Crystal record: MgSr2Zn (P4/mmm)

MgSr2Zn was modelled from MgLa2Zn (P4/mmm) by replacing La by Sr.

Method
Structure relaxed by PBEsol in our DFT code. Relaxed separately: the hybrid HSE06 (our DFT code).

Computing times, on virtual CPUs of a shared AMD EPYC server
Method | k-points | One run
PBEsol (our DFT code) | 10×10×5 | 22 s on 1 CPU
r2SCAN (our DFT code) | 10×10×5 | 32 s on 1 CPU
HSE06 (our DFT code) | 8×8×4 | 62 s on 2 CPUs
One run is the wall time to compute the 4-atom cell from scratch, at fixed geometry with those k-points, plus any analysis of its bands, orbitals and charges, which differs between methods.

The plasma energy is the unscreened one, from the bands' slopes on the Fermi surface, which was sampled on a fine grid of its own, and not on the k-mesh. It is not the plasmon's energy, which is shifted by transitions between bands. Among metals that have been measured, Drude fits to optical data mostly come within 10% of such values for simple and noble metals. They are up to about 40% lower for transition metals and their compounds, and lower still for strongly correlated ones. The mean over directions is a root mean square. The resistivity is only the part that phonons cause in a perfect, ordered crystal, by the Boltzmann equation with harmonic phonons and no thermal expansion. In tests, half of 74 compounds measured 1.1 to 2 times r2SCAN's value, or 1.2 to 2.1 times PBEsol's, in part from their defects. A quarter measured more, carbides often several times as much, and a few about a third less than was computed. The mean over directions is the inverse of the mean conductivity, and is near a polycrystal's value. HSE06 tends to make a metal's bands too wide and its moments too large, so a GGA is often nearer to measurement.

Structure
The crystal is tetragonal (P4/mmm). Its primitive cell in extended XYZ format, in Å:
4
Lattice="3.9232 0 0 0 3.9232 0 0 0 8.1354" pbc="T T T"
Mg 1.962 1.962 0
Zn 1.962 1.962 4.068
Sr 0 0 2.231
Sr 0 0 5.905

Properties
Method | Formation energy (eV/atom) | Volume per atom (Å³) | Resistivity from phonons at 300 K (mean over directions), in μΩ cm | Drude plasma energy (mean over directions), in eV
PBEsol | −0.102 | 31.30 | 30.2 | 3.94
HSE06 | −0.087 | 33.67 | n/a | n/a

It has no band gap in PBEsol. It has none in HSE06 either. VdW-DF2 in the program VASP disagrees on the formation energy, giving −0.239 eV/atom.

Stability
At 0 K, PBEsol finds no imaginary vibration in a supercell of 128 atoms.